Cu2GeTe3 (Cm)

This crystal was modelled from Cu2GeS3 (Imm2) by rearranging the Cu and Ge atoms into a pattern of space group Cm, then replacing S by Te.

Structure relaxed by PBEsol in our DFT code. Relaxed separately: the hybrid HSE06 (our DFT code), the machine-learned potential MACE-MPA-0 and r2SCAN (our DFT code).

Computing times, on virtual CPUs of a shared AMD EPYC server
Method | k-points | One run
PBEsol (our DFT code) | 6×6×5 | 3.5 min on 1 CPU
r2SCAN (our DFT code) | 6×6×5 | 89 s on 2 CPUs
HSE12 (our DFT code) | 6×6×5 | 1.8 min on 16 CPUs
HSE06 (our DFT code) | 6×6×5 | 1.8 min on 16 CPUs
MACE-MPA-0 | n/a | under 1 s on 1 CPU
One run is the wall time to compute the 12-atom cell from scratch, at fixed geometry with those k-points, plus any analysis of its bands, orbitals and charges, which differs between methods.

HSE06 tends to make a metal's bands too wide and its moments too large, so a GGA is often nearer to measurement. The density of states is a broadened average over interpolated bands, and can be 20% or more from the value at the Fermi level itself.

The crystal is monoclinic, Cm (No. 8), with a = 7.308 Å, b = 12.634 Å, c = 7.263 Å, β = 109.4°. Its sites are Te 4b (0.195, 0.1657, 0.100), 4b (0.221, 0.3415, 0.646), 2a (0.705, 0, 0.123), 2a (0.196, 0, 0.646); Cu 2a (0.828, 0, 0.489), 2a (0.343, 0, 0.017), 4b (0.332, 0.3347, 0.019); Ge 4b (0.326, 0.1667, 0.486).

Property | Method and value
Formation energy (eV/atom) | PBEsol gives −0.016, HSE06 gives −0.124, MACE-MPA-0 gives −0.091, r2SCAN gives −0.072
Volume per atom (Å³) | PBEsol gives 26.36, HSE06 gives 27.18, MACE-MPA-0 gives 27.96, r2SCAN gives 27.02
Bulk modulus (GPa) | MACE-MPA-0 gives 42
Density of states within 0.4 eV of E_F (states/eV per atom) | PBEsol gives 0.41, HSE06 gives 0.27, r2SCAN gives 0.40

It has no band gap in PBEsol. It has none in HSE12 or HSE06 either. Local-orbital PBEsol in the program SIESTA disagrees on the formation energy, giving 0.116 eV/atom.

A sample of this composition has been made, with a cell that fits Imm2 (Delgado et al., 2007).

At 0 K, MACE-MPA-0 finds no imaginary vibration at the zone centre.